Relaxed structures: Al5P4As

Hydrostatic pressure was applied to Al5P4As. The atoms and the lattice relaxed at each pressure.

Al5P4As (I-4m2), relaxed in revTPSS (VASP):
{"group": "I-4m2", "cell": {"a": 3.907, "c": 27.578}, "sites": [["Al", "2a", 0, 0, 0], ["Al", "4e", 0, 0, 0.1972], ["Al", "4e", 0, 0, 0.4015], ["As", "2c", 0, 0.5, 0.25], ["P", "4f", 0, 0.5, 0.0493], ["P", "4f", 0, 0.5, 0.6478]]}

Al5P4As (I-4m2), at 1 GPa, relaxed in r2SCAN (VASP):
{"group": "I-4m2", "cell": {"a": 3.885, "c": 27.435}, "sites": [["Al", "2a", 0, 0, 0], ["Al", "4e", 0, 0, 0.1972], ["Al", "4e", 0, 0, 0.4014], ["As", "2c", 0, 0.5, 0.25], ["P", "4f", 0, 0.5, 0.0493], ["P", "4f", 0, 0.5, 0.6479]]}

Al5P4As (I-4m2), at 1 GPa, relaxed in PBEsol (VASP):
{"group": "I-4m2", "cell": {"a": 3.885, "c": 27.415}, "sites": [["Al", "2a", 0, 0, 0], ["Al", "4e", 0, 0, 0.1971], ["Al", "4e", 0, 0, 0.4015], ["As", "2c", 0, 0.5, 0.25], ["P", "4f", 0, 0.5, 0.0492], ["P", "4f", 0, 0.5, 0.6478]]}

Al5P4As (I-4m2), at 1 GPa, relaxed in revTPSS (VASP):
{"group": "I-4m2", "cell": {"a": 3.892, "c": 27.469}, "sites": [["Al", "2a", 0, 0, 0], ["Al", "4e", 0, 0, 0.1972], ["Al", "4e", 0, 0, 0.4015], ["As", "2c", 0, 0.5, 0.25], ["P", "4f", 0, 0.5, 0.0493], ["P", "4f", 0, 0.5, 0.6478]]}

Al5P4As (I-4m2), at 2 GPa, relaxed in r2SCAN (VASP):
{"group": "I-4m2", "cell": {"a": 3.872, "c": 27.337}, "sites": [["Al", "2a", 0, 0, 0], ["Al", "4e", 0, 0, 0.1972], ["Al", "4e", 0, 0, 0.4014], ["As", "2c", 0, 0.5, 0.25], ["P", "4f", 0, 0.5, 0.0493], ["P", "4f", 0, 0.5, 0.6479]]}

Al5P4As (I-4m2), at 2 GPa, relaxed in PBEsol (VASP):
{"group": "I-4m2", "cell": {"a": 3.871, "c": 27.312}, "sites": [["Al", "2a", 0, 0, 0], ["Al", "4e", 0, 0, 0.1971], ["Al", "4e", 0, 0, 0.4015], ["As", "2c", 0, 0.5, 0.25], ["P", "4f", 0, 0.5, 0.0492], ["P", "4f", 0, 0.5, 0.6478]]}

Al5P4As (I-4m2), at 2 GPa, relaxed in revTPSS (VASP):
{"group": "I-4m2", "cell": {"a": 3.877, "c": 27.366}, "sites": [["Al", "2a", 0, 0, 0], ["Al", "4e", 0, 0, 0.1971], ["Al", "4e", 0, 0, 0.4015], ["As", "2c", 0, 0.5, 0.25], ["P", "4f", 0, 0.5, 0.0493], ["P", "4f", 0, 0.5, 0.6478]]}

Al5P4As (I-4m2), at 3 GPa, relaxed in r2SCAN (VASP):
{"group": "I-4m2", "cell": {"a": 3.859, "c": 27.242}, "sites": [["Al", "2a", 0, 0, 0], ["Al", "4e", 0, 0, 0.1972], ["Al", "4e", 0, 0, 0.4014], ["As", "2c", 0, 0.5, 0.25], ["P", "4f", 0, 0.5, 0.0493], ["P", "4f", 0, 0.5, 0.6479]]}

Al5P4As (I-4m2), at 3 GPa, relaxed in PBEsol (VASP):
{"group": "I-4m2", "cell": {"a": 3.858, "c": 27.213}, "sites": [["Al", "2a", 0, 0, 0], ["Al", "4e", 0, 0, 0.1971], ["Al", "4e", 0, 0, 0.4015], ["As", "2c", 0, 0.5, 0.25], ["P", "4f", 0, 0.5, 0.0492], ["P", "4f", 0, 0.5, 0.6478]]}

Al5P4As (I-4m2), at 3 GPa, relaxed in revTPSS (VASP):
{"group": "I-4m2", "cell": {"a": 3.864, "c": 27.268}, "sites": [["Al", "2a", 0, 0, 0], ["Al", "4e", 0, 0, 0.1971], ["Al", "4e", 0, 0, 0.4015], ["As", "2c", 0, 0.5, 0.25], ["P", "4f", 0, 0.5, 0.0493], ["P", "4f", 0, 0.5, 0.6478]]}

Al5P4As (I-4m2), at 4 GPa, relaxed in r2SCAN (VASP):
{"group": "I-4m2", "cell": {"a": 3.846, "c": 27.152}, "sites": [["Al", "2a", 0, 0, 0], ["Al", "4e", 0, 0, 0.1972], ["Al", "4e", 0, 0, 0.4014], ["As", "2c", 0, 0.5, 0.25], ["P", "4f", 0, 0.5, 0.0493], ["P", "4f", 0, 0.5, 0.6479]]}

Al5P4As (I-4m2), at 4 GPa, relaxed in PBEsol (VASP):
{"group": "I-4m2", "cell": {"a": 3.845, "c": 27.119}, "sites": [["Al", "2a", 0, 0, 0], ["Al", "4e", 0, 0, 0.1971], ["Al", "4e", 0, 0, 0.4015], ["As", "2c", 0, 0.5, 0.25], ["P", "4f", 0, 0.5, 0.0492], ["P", "4f", 0, 0.5, 0.6478]]}

Al5P4As (I-4m2), at 4 GPa, relaxed in revTPSS (VASP):
{"group": "I-4m2", "cell": {"a": 3.851, "c": 27.173}, "sites": [["Al", "2a", 0, 0, 0], ["Al", "4e", 0, 0, 0.1971], ["Al", "4e", 0, 0, 0.4015], ["As", "2c", 0, 0.5, 0.25], ["P", "4f", 0, 0.5, 0.0493], ["P", "4f", 0, 0.5, 0.6478]]}
